Relaxed structures: TaO2F

One point defect at a time was put into TaO2F: O vacancy (site 1 of 2); F vacancy; Ta vacancy. The perfect cell has 32 atoms. Its lattice was held, and the atoms relaxed.

A neutral O vacancy (site 1 of 2) in TaO2F (Imma), 32-atom cell, spin-polarized, relaxed in r2SCAN:
{"group": "C2/m", "cell": {"a": 11.275, "b": 11.229, "c": 9.516, "beta": 126.33}, "sites": [["F", "8j", 0.0008, 0.3766, 0.2492], ["F", "8j", 0.0057, 0.1238, 0.2576], ["O", "2d", 0, 0.5, 0.5], ["O", "4f", 0.25, 0.25, 0.5], ["O", "4g", 0, 0.256, 0], ["O", "4i", 0.2458, 0, 0.9961], ["O", "8j", 0.2376, 0.1238, 0.7346], ["O", "8j", 0.2497, 0.3745, 0.7524], ["Ta", "4i", 0.1366, 0.5, 0.7468], ["Ta", "4i", 0.1407, 0, 0.7579], ["Ta", "8j", 0.1417, 0.2509, 0.2512]]}

A neutral F vacancy in TaO2F (Imma), 32-atom cell, spin-polarized, relaxed in r2SCAN:
{"group": "C2/m", "cell": {"a": 11.229, "b": 15.331, "c": 7.957, "beta": 134.88}, "sites": [["F", "2c", 0, 0, 0.5], ["F", "4e", 0.25, 0.25, 0], ["F", "4g", 0, 0.2335, 0], ["F", "4i", 0.2476, 0, 0.498], ["O", "2a", 0, 0, 0], ["O", "2b", 0, 0.5, 0], ["O", "4f", 0.25, 0.25, 0.5], ["O", "4h", 0, 0.2416, 0.5], ["O", "4i", 0.2488, 0, 0.9985], ["O", "8j", 0.2123, 0.3801, 0.7088], ["O", "8j", 0.2405, 0.3732, 0.2404], ["Ta", "4i", 0.2303, 0, 0.215], ["Ta", "4i", 0.2349, 0.5, 0.222], ["Ta", "8j", 0.2342, 0.2504, 0.72]]}

A neutral F vacancy in TaO2F (Imma), 32-atom cell, spin-polarized, relaxed in PBEsol:
{"group": "C2/m", "cell": {"a": 11.221, "b": 15.345, "c": 7.954, "beta": 134.86}, "sites": [["F", "2c", 0, 0, 0.5], ["F", "4e", 0.25, 0.25, 0], ["F", "4g", 0, 0.2342, 0], ["F", "4i", 0.2489, 0, 0.4987], ["O", "2a", 0, 0, 0], ["O", "2b", 0, 0.5, 0], ["O", "4f", 0.25, 0.25, 0.5], ["O", "4h", 0, 0.2422, 0.5], ["O", "4i", 0.2491, 0, 0.999], ["O", "8j", 0.2132, 0.3801, 0.7095], ["O", "8j", 0.2414, 0.3734, 0.2414], ["Ta", "4i", 0.2305, 0, 0.2154], ["Ta", "4i", 0.2354, 0.5, 0.2229], ["Ta", "8j", 0.2346, 0.2504, 0.7207]]}

A neutral Ta vacancy in TaO2F (Imma), 32-atom cell, spin-polarized, relaxed in r2SCAN:
{"group": "Fmm2", "cell": {"a": 11.229, "b": 15.331, "c": 11.275}, "sites": [["F", "8d", 0.1275, 0, 0.5087], ["F", "8d", 0.1288, 0, 0.0097], ["F", "16e", 0.1333, 0.2342, 0.2368], ["O", "8c", 0, 0.122, 0.1211], ["O", "8c", 0, 0.1402, 0.6531], ["O", "8d", 0.0533, 0, 0.7741], ["O", "8d", 0.1247, 0, 0.2612], ["O", "16e", 0.125, 0.2423, 0.4842], ["O", "16e", 0.2297, 0.1207, 0.8637], ["Ta", "4a", 0, 0, 0.1478], ["Ta", "8b", 0.25, 0.25, 0.374], ["Ta", "8c", 0, 0.2497, 0.0981], ["Ta", "8d", 0.2346, 0, 0.3869]]}
